Relaxed structures: SnSi4Ge5

A uniaxial stress strained SnSi4Ge5 along [100]. Positive strain is tensile. Indices refer to the conventional cell of the ordered crystal (I-4). On the cubic axes of the simpler crystal in which Si and Sn aren't told apart, [100] is of the type <310>. The atoms and the rest of the lattice relaxed, so that the only stress is the imposed one.

SnSi4Ge5 (I-4), -1% uniaxial strain along [100], relaxed in r2SCAN (VASP):
{"group": "C2", "cell": {"a": 12.56, "b": 5.672, "c": 8.84, "beta": 134.57}, "sites": [["Ge", "2a", 0, 0.4998, 0], ["Ge", "4c", 0.107, 0.9781, 0.8188], ["Ge", "4c", 0.2119, 0.5212, 0.6049], ["Si", "4c", 0.1, 0.7517, 0.2954], ["Si", "4c", 0.1952, 0.2489, 0.0951], ["Sn", "2b", 0, 0.2505, 0.5]]}

SnSi4Ge5 (I-4), -1% uniaxial strain along [100], relaxed in PBEsol (GPAW):
{"group": "C2", "cell": {"a": 12.575, "b": 5.68, "c": 8.85, "beta": 134.56}, "sites": [["Ge", "2a", 0, 0.4997, 0], ["Ge", "4c", 0.1067, 0.9784, 0.8182], ["Ge", "4c", 0.2116, 0.5208, 0.6049], ["Si", "4c", 0.1002, 0.7514, 0.2954], ["Si", "4c", 0.1951, 0.2492, 0.0947], ["Sn", "2b", 0, 0.2505, 0.5]]}

SnSi4Ge5 (I-4), +1% uniaxial strain along [100], relaxed in r2SCAN (VASP):
{"group": "C2", "cell": {"a": 12.664, "b": 5.639, "c": 8.912, "beta": 134.59}, "sites": [["Ge", "2a", 0, 0.5003, 0], ["Ge", "4c", 0.107, 0.0217, 0.8187], ["Ge", "4c", 0.2119, 0.479, 0.6049], ["Si", "4c", 0.0999, 0.2483, 0.2954], ["Si", "4c", 0.1954, 0.7511, 0.0954], ["Sn", "2b", 0, 0.7495, 0.5]]}

SnSi4Ge5 (I-4), +1% uniaxial strain along [100], relaxed in PBEsol (GPAW):
{"group": "C2", "cell": {"a": 12.676, "b": 5.644, "c": 8.921, "beta": 134.58}, "sites": [["Ge", "2a", 0, 0.5003, 0], ["Ge", "4c", 0.1067, 0.0214, 0.8181], ["Ge", "4c", 0.2116, 0.4794, 0.6049], ["Si", "4c", 0.1, 0.2486, 0.2955], ["Si", "4c", 0.1953, 0.7508, 0.0951], ["Sn", "2b", 0, 0.7495, 0.5]]}

SnSi4Ge5 (I-4), +2% uniaxial strain along [100], relaxed in r2SCAN (VASP):
{"group": "C2", "cell": {"a": 12.704, "b": 5.623, "c": 8.897, "beta": 134.2}, "sites": [["Ge", "2a", 0, 0.5005, 0], ["Ge", "4c", 0.1069, 0.0219, 0.8186], ["Ge", "4c", 0.2119, 0.4795, 0.605], ["Si", "4c", 0.0998, 0.2481, 0.2955], ["Si", "4c", 0.1955, 0.7508, 0.0955], ["Sn", "2b", 0, 0.7489, 0.5]]}

SnSi4Ge5 (I-4), +2% uniaxial strain along [100], relaxed in PBEsol (GPAW):
{"group": "C2", "cell": {"a": 12.714, "b": 5.627, "c": 8.904, "beta": 134.18}, "sites": [["Ge", "2a", 0, 0.5006, 0], ["Ge", "4c", 0.1067, 0.0217, 0.8181], ["Ge", "4c", 0.2116, 0.4798, 0.6049], ["Si", "4c", 0.0999, 0.2483, 0.2955], ["Si", "4c", 0.1954, 0.7504, 0.0952], ["Sn", "2b", 0, 0.749, 0.5]]}

SnSi4Ge5 (I-4), +2% uniaxial strain along [100], other dimensions held, relaxed in r2SCAN (VASP):
{"group": "C2", "cell": {"a": 12.754, "b": 5.655, "c": 8.929, "beta": 134.43}, "sites": [["Ge", "2a", 0, 0.4994, 0], ["Ge", "4c", 0.1069, 0.9781, 0.3952], ["Ge", "4c", 0.2119, 0.5203, 0.8188], ["Si", "4c", 0.0998, 0.752, 0.904], ["Si", "4c", 0.1955, 0.2492, 0.2955], ["Sn", "2b", 0, 0.2512, 0.5]]}

SnSi4Ge5 (I-4), +2% uniaxial strain along [100], other dimensions held, relaxed in PBEsol (GPAW):
{"group": "C2", "cell": {"a": 12.769, "b": 5.662, "c": 8.939, "beta": 134.43}, "sites": [["Ge", "2a", 0, 0.4993, 0], ["Ge", "4c", 0.1066, 0.9784, 0.3953], ["Ge", "4c", 0.2116, 0.52, 0.8182], ["Si", "4c", 0.0999, 0.7518, 0.9043], ["Si", "4c", 0.1954, 0.2495, 0.2956], ["Sn", "2b", 0, 0.2511, 0.5]]}
